Relaxed structures: InYAl2N4

Films of InYAl2N4 with (11-20) faces were cut to different thicknesses. Each has the bulk's composition, and bare surfaces. The in-plane lattice was held at the bulk's, and all atoms relaxed.

The (11-20) surface of InYAl2N4 (P3m1), 5.1 Å film, relaxed in PBE (Quantum ESPRESSO):
24
Lattice="11.0752 0 0 0 5.8816 0 0 0 16.3953" pbc="T T F"
Y 2.887 2.878 6.266
N 3.657 4.902 6.378
N 9.157 4.941 6.391
In 8.156 3.125 6.572
N 6.061 2.972 6.664
N 0.749 3.091 6.722
Al 5.392 4.692 6.824
Al 10.912 4.675 6.842
N 6.077 0.006 8.198
In 8.377 0.05 8.198
N 0.413 0.065 8.198
Al 5.489 1.933 8.198
Al 0.037 2.04 8.198
N 3.581 1.987 8.198
N 9.145 2.04 8.198
Y 2.738 5.788 8.198
Al 5.392 4.692 9.572
Al 10.912 4.675 9.553
N 6.061 2.972 9.731
N 0.749 3.091 9.673
In 8.156 3.125 9.823
N 3.657 4.902 10.017
N 9.157 4.941 10.004
Y 2.887 2.878 10.129

The (11-20) surface of InYAl2N4 (P3m1), 6.8 Å film, relaxed in PBE (Quantum ESPRESSO):
32
Lattice="11.0752 0 0 0 5.8816 0 0 0 18.0929" pbc="T T F"
Y 2.9 2.878 6.23
N 3.667 4.876 6.372
N 9.197 4.913 6.393
In 8.154 3.131 6.586
N 6.082 2.984 6.731
N 0.822 3.137 6.908
Al 5.374 4.673 6.933
Al 10.912 4.682 6.986
In 8.322 0.037 8.098
N 3.626 1.953 8.103
N 9.105 2.02 8.143
Y 2.733 5.807 8.142
N 0.415 0.091 8.212
Al 5.509 1.907 8.174
Al 11.03 2.013 8.175
N 6.071 5.87 8.227
N 6.071 2.93 9.866
N 0.415 3.032 9.881
Al 5.509 4.847 9.919
N 9.105 4.961 9.949
Al 11.03 4.954 9.918
Y 2.733 2.866 9.951
In 8.322 2.978 9.995
N 3.626 4.894 9.99
Al 10.912 1.741 11.107
N 0.822 0.196 11.184
Al 5.374 1.732 11.16
N 6.082 0.043 11.362
In 8.154 0.191 11.507
N 3.667 1.935 11.721
N 9.197 1.972 11.7
Y 2.9 5.819 11.863

The (11-20) surface of InYAl2N4 (P3m1), 8.5 Å film, relaxed in PBE (Quantum ESPRESSO):
40
Lattice="11.0752 0 0 0 5.8816 0 0 0 19.7905" pbc="T T F"
Y 2.907 2.881 6.197
N 3.712 4.869 6.303
N 9.233 4.916 6.392
In 8.179 3.136 6.562
N 6.116 2.98 6.772
Al 5.394 4.662 6.94
N 0.855 3.136 6.957
Al 10.927 4.67 7.033
Y 2.754 5.813 8.043
In 8.303 0.033 8.085
N 3.622 1.958 8.064
N 9.114 2 8.113
Al 5.503 1.922 8.237
N 0.434 0.081 8.297
Al 11.034 2.016 8.259
N 6.06 5.873 8.26
Y 2.74 2.902 9.895
N 6.016 2.899 9.895
In 8.27 2.943 9.895
N 0.386 2.992 9.895
N 3.62 4.919 9.895
Al 5.512 4.87 9.895
N 9.023 4.949 9.895
Al 10.936 4.948 9.895
N 0.434 0.081 11.493
Al 11.034 2.016 11.531
N 6.06 5.873 11.53
Al 5.503 1.922 11.553
In 8.303 0.033 11.705
N 3.622 1.958 11.727
N 9.114 2 11.677
Y 2.754 5.813 11.747
N 0.855 3.136 12.833
Al 10.927 4.67 12.757
Al 5.394 4.662 12.85
N 6.116 2.98 13.019
In 8.179 3.136 13.229
N 9.233 4.916 13.399
N 3.712 4.869 13.488
Y 2.907 2.881 13.594
